Relaxed structures: Cd2HgZnTe4

In Cd2HgZnTe4, every Te atom was replaced by S or Se. Each began in the structure of Cd2HgZnTe4, and the atoms and the lattice relaxed within its symmetry.

Cd2HgZnTe4 (Amm2), relaxed in LDA (CP2K):
{"group": "Amm2", "cell": {"a": 4.486, "b": 8.975, "c": 12.716}, "sites": [["Cd", "4e", 0.5, 0.2464, 0.2501], ["Hg", "2a", 0, 0, 0.4981], ["Te", "2b", 0.5, 0, 0.1147], ["Te", "2b", 0.5, 0, 0.6261], ["Te", "4d", 0, 0.2385, 0.88], ["Zn", "2a", 0, 0, 0.001]]}

Cd2HgZnS4 (Amm2), relaxed in r2SCAN (our DFT code):
{"group": "Amm2", "cell": {"a": 4.064, "b": 8.173, "c": 11.55}, "sites": [["Cd", "4e", 0.5, 0.2469, 0.25], ["Hg", "2a", 0, 0, 0.4956], ["S", "2b", 0.5, 0, 0.1136], ["S", "2b", 0.5, 0, 0.6267], ["S", "4d", 0, 0.2338, 0.8814], ["Zn", "2a", 0, 0, 0.0014]]}

Cd2HgZnSe4 (Amm2), relaxed in LDA (CP2K):
{"group": "Amm2", "cell": {"a": 4.188, "b": 8.4, "c": 11.895}, "sites": [["Cd", "4e", 0.5, 0.2463, 0.25], ["Hg", "2a", 0, 0, 0.4966], ["Se", "2b", 0.5, 0, 0.1138], ["Se", "2b", 0.5, 0, 0.6265], ["Se", "4d", 0, 0.2355, 0.8807], ["Zn", "2a", 0, 0, 0.0016]]}
